Relaxed structures: Li2AgSn

In Li2AgSn, one Ag atom in 8 was replaced by Mg, Pd or Au. All runs used one cell of 32 atoms, in which the atoms and the lattice relaxed.

Li2AgSn (F-43m), relaxed in r2SCAN (VASP):
{"group": "F-43m", "cell": {"a": 6.534}, "sites": [["Ag", "4c", 0.25, 0.25, 0.25], ["Li", "4b", 0, 0, 0.5], ["Li", "4d", 0.25, 0.25, 0.75], ["Sn", "4a", 0, 0, 0]]}

Mg substituting for Ag in Li2AgSn (F-43m), 1 in 8, relaxed in r2SCAN (VASP):
{"group": "F-43m", "cell": {"a": 13.126}, "sites": [["Ag", "4b", 0, 0, 0.5], ["Ag", "24g", 0.0003, 0.25, 0.75], ["Li", "4c", 0.25, 0.25, 0.25], ["Li", "4d", 0.25, 0.25, 0.75], ["Li", "16e", 0.125, 0.125, 0.375], ["Li", "16e", 0.1302, 0.1302, 0.8698], ["Li", "24f", 0, 0, 0.2507], ["Mg", "4a", 0, 0, 0], ["Sn", "16e", 0.1252, 0.1252, 0.6252], ["Sn", "16e", 0.1265, 0.1265, 0.1265]]}

Mg substituting for Ag in Li2AgSn (F-43m), 1 in 8, relaxed in PBE (GPAW):
{"group": "F-43m", "cell": {"a": 13.234}, "sites": [["Ag", "4b", 0, 0, 0.5], ["Ag", "24g", 0.0003, 0.25, 0.75], ["Li", "4c", 0.25, 0.25, 0.25], ["Li", "4d", 0.25, 0.25, 0.75], ["Li", "16e", 0.1255, 0.1255, 0.3745], ["Li", "16e", 0.1303, 0.1303, 0.8697], ["Li", "24f", 0, 0, 0.2506], ["Mg", "4a", 0, 0, 0], ["Sn", "16e", 0.1251, 0.1251, 0.6251], ["Sn", "16e", 0.1265, 0.1265, 0.1265]]}

Pd substituting for Ag in Li2AgSn (F-43m), 1 in 8, relaxed in r2SCAN (VASP):
{"group": "F-43m", "cell": {"a": 13.017}, "sites": [["Ag", "4b", 0, 0, 0.5], ["Ag", "24g", 0.001, 0.25, 0.25], ["Li", "4c", 0.25, 0.25, 0.25], ["Li", "4d", 0.25, 0.25, 0.75], ["Li", "16e", 0.1245, 0.1245, 0.8755], ["Li", "16e", 0.1247, 0.1247, 0.3753], ["Li", "24f", 0, 0, 0.25], ["Pd", "4a", 0, 0, 0], ["Sn", "16e", 0.1215, 0.1215, 0.1215], ["Sn", "16e", 0.125, 0.125, 0.625]]}

Pd substituting for Ag in Li2AgSn (F-43m), 1 in 8, relaxed in PBE (GPAW):
{"group": "F-43m", "cell": {"a": 13.128}, "sites": [["Ag", "4b", 0, 0, 0.5], ["Ag", "24g", 0.0011, 0.25, 0.25], ["Li", "4c", 0.25, 0.25, 0.25], ["Li", "4d", 0.25, 0.25, 0.75], ["Li", "16e", 0.1233, 0.1233, 0.8767], ["Li", "16e", 0.1246, 0.1246, 0.3754], ["Li", "24f", 0, 0, 0.25], ["Pd", "4a", 0, 0, 0], ["Sn", "16e", 0.1215, 0.1215, 0.1215], ["Sn", "16e", 0.125, 0.125, 0.625]]}

Au substituting for Ag in Li2AgSn (F-43m), 1 in 8, relaxed in r2SCAN (VASP):
{"group": "F-43m", "cell": {"a": 13.055}, "sites": [["Ag", "4b", 0, 0, 0.5], ["Ag", "24g", 0.0001, 0.25, 0.75], ["Au", "4a", 0, 0, 0], ["Li", "4c", 0.25, 0.25, 0.25], ["Li", "4d", 0.25, 0.25, 0.75], ["Li", "16e", 0.1241, 0.1241, 0.8759], ["Li", "16e", 0.1248, 0.1248, 0.3752], ["Li", "24f", 0, 0, 0.2499], ["Sn", "16e", 0.1246, 0.1246, 0.1246], ["Sn", "16e", 0.1249, 0.1249, 0.6249]]}

Au substituting for Ag in Li2AgSn (F-43m), 1 in 8, relaxed in PBE (GPAW):
{"group": "F-43m", "cell": {"a": 13.168}, "sites": [["Ag", "4b", 0, 0, 0.5], ["Ag", "24g", 0.0001, 0.25, 0.75], ["Au", "4a", 0, 0, 0], ["Li", "4c", 0.25, 0.25, 0.25], ["Li", "4d", 0.25, 0.25, 0.75], ["Li", "16e", 0.1237, 0.1237, 0.8763], ["Li", "16e", 0.1245, 0.1245, 0.3755], ["Li", "24f", 0, 0, 0.2495], ["Sn", "16e", 0.1248, 0.1248, 0.1248], ["Sn", "16e", 0.1249, 0.1249, 0.6249]]}
